Monoclinic Sr4CdAg3In4 from first principles

Sr4CdAg3In4 was modelled from SrAgIn (Imm2) by replacing 25% of the Ag by Cd in an ordered pattern.

How was it computed?
r2SCAN: meta-GGA DFT, gave the structure
PBEsol: plane-wave DFT, relaxed for itself
SevenNet-0: machine-learned potential, relaxed for itself

Computing times, on virtual CPUs of a shared AMD EPYC server
Method | k-points | One run
r2SCAN | 6×4×4 | 4.1 min on 1 CPU
PBEsol | 6×4×4 | 3.1 min on 1 CPU
SevenNet-0 | n/a | under 1 s on 1 CPU
One run is the wall time to compute the 12-atom cell from scratch, at fixed geometry with those k-points, plus any analysis of its bands, orbitals and charges, which differs between methods.

The density of states is a broadened average over interpolated bands, and can be 20% or more from the value at the Fermi level itself.

Where are the atoms?
data_Sr4CdAg3In4
_symmetry_space_group_name_H-M 'Pm'
_symmetry_Int_Tables_number 6
_cell_length_a 7.994
_cell_length_b 4.975
_cell_length_c 8.454
_cell_angle_alpha 90
_cell_angle_beta 90.7
_cell_angle_gamma 90
loop_
_atom_site_label
_atom_site_fract_x
_atom_site_fract_y
_atom_site_fract_z
Sr1 0.0003 0 0.9994
Sr2 0.4986 0.5 0.4958
Sr3 0.0043 0.5 0.3964
Sr4 0.4954 0 0.9104
Cd1 0.8037 0 0.6143
Ag1 0.2968 0.5 0.114
Ag2 0.7031 0.5 0.1157
Ag3 0.2038 0 0.6122
In1 0.6908 0 0.2817
In2 0.1876 0.5 0.7831
In3 0.3095 0 0.2857
In4 0.8061 0.5 0.791

What is known of its stability?
At 0 K, r2SCAN finds no imaginary vibration at the zone centre. Its r2SCAN energy of mixing from SrAgIn and SrCdIn in the Imm2 structure is −4 meV/atom.

What does the calculation predict?
Property | r2SCAN | PBEsol | SevenNet-0
Formation energy (eV/atom) | −0.480 | −0.420 | −0.427
Volume per atom (Å³) | 28.02 | 26.92 | 28.71
Bulk modulus (GPa) | n/a | 45 | 34
Density of states within 0.4 eV of E_F (states/eV per atom) | 0.47 | 0.52 | n/a

It has no band gap in r2SCAN.